Relaxed structures: BaSrNbTiO6

In BaSrNbTiO6, every Ti atom was replaced by Zr or Pb. Each began in the structure of BaSrNbTiO6, and the atoms and the lattice relaxed within its symmetry.

BaSrNbZrO6 (Pmmm), relaxed in r2SCAN (VASP):
{"group": "Pmmm", "cell": {"a": 4.123, "b": 5.83, "c": 5.835}, "sites": [["Ba", "1f", 0.5, 0.5, 0], ["Nb", "1a", 0, 0, 0], ["O", "1b", 0.5, 0, 0], ["O", "1h", 0.5, 0.5, 0.5], ["O", "4u", 0, 0.2415, 0.2486], ["Sr", "1d", 0.5, 0, 0.5], ["Zr", "1g", 0, 0.5, 0.5]]}

BaSrNbPbO6 (Pmmm), unstable to distortion according to a learned potential, relaxed in PBEsol (VASP):
{"group": "Pmmm", "cell": {"a": 4.176, "b": 5.978, "c": 6.079}, "sites": [["Ba", "1f", 0.5, 0.5, 0], ["Nb", "1g", 0, 0.5, 0.5], ["O", "1b", 0.5, 0, 0], ["O", "1h", 0.5, 0.5, 0.5], ["O", "4u", 0, 0.2679, 0.2751], ["Pb", "1a", 0, 0, 0], ["Sr", "1d", 0.5, 0, 0.5]]}

BaSrNbZrO6 (Pmmm), held on the lattice of BaSrNbTiO6, relaxed in r2SCAN (VASP):
{"group": "Pmmm", "cell": {"a": 4.022, "b": 5.669, "c": 5.681}, "sites": [["Ba", "1f", 0.5, 0.5, 0], ["Nb", "1g", 0, 0.5, 0.5], ["O", "1b", 0.5, 0, 0], ["O", "1h", 0.5, 0.5, 0.5], ["O", "4u", 0, 0.2502, 0.2589], ["Sr", "1d", 0.5, 0, 0.5], ["Zr", "1a", 0, 0, 0]]}

BaSrNbZrO6 (Pmmm), held on the lattice of BaSrNbTiO6, relaxed in PBEsol (VASP):
{"group": "Pmmm", "cell": {"a": 4.0, "b": 5.635, "c": 5.647}, "sites": [["Ba", "1f", 0.5, 0.5, 0], ["Nb", "1g", 0, 0.5, 0.5], ["O", "1b", 0.5, 0, 0], ["O", "1h", 0.5, 0.5, 0.5], ["O", "4u", 0, 0.2506, 0.2588], ["Sr", "1d", 0.5, 0, 0.5], ["Zr", "1a", 0, 0, 0]]}
